Computed properties of Sr2FeTeO6 (I4/m)

This crystal was modelled from Sr2NiTeO6 (C2/m) by relaxing it anew from a structure of space group I4/m, then replacing Ni by Fe.

The geometry is from PBEsol (420 eV cutoff) under symmetry constraints. Values from the machine-learned potential PET-OMat-S follow a separate relaxation.

Computing times, on virtual CPUs of a shared Intel Xeon (Granite Rapids) server
Method | k-points | Work | Runs | Total CPU time
PBEsol | 8×8×8 | 6 cells of 10 atoms, relaxed | 66 | 74 min
r2SCAN | 8×8×8 | 6 cells of 10 atoms, fixed geometry | 33 | 39 min
HSE06 | 4×4×4 | 6 cells of 10 atoms, fixed geometry | 6 | 35 min
PET-OMat-S | n/a | 6 cells of 10 atoms, relaxed, some with phonons | 106 | 0.5 min
This crystal was computed as one of a series. A total includes any relaxation, mostly from another method's geometry, and further runs for band edges, spin states, other properties or references, whose cells and meshes can differ.

Bulk Sr2FeTeO6 was computed with parallel spins. At its relaxed geometry under PBEsol, the lower of two antiparallel starts ends about 75 meV per magnetic atom higher, and no other order was tried.

Tetragonal, I4/m (No. 87), with a = 5.596 Å, c = 8.086 Å
O 4e (0, 0, 0.250), 8h (0.202, 0.297, 0)
Fe 2a (0, 0, 0)
Sr 4d (0, 1/2, 1/4)
Te 2b (0, 0, 1/2)

At 0 K, PET-OMat-S finds it unstable, with imaginary vibration at the zone centre (down to 43i cm⁻¹).

Method | Formation energy (eV/atom) | Spin moment per atom (μB) | Volume per atom (Å³)
PBEsol | −1.990 | 0.41 | 12.66
PET-OMat-S | n/a | n/a | 13.14

It has no band gap in PBEsol, and the states at the Fermi level are mainly Fe d.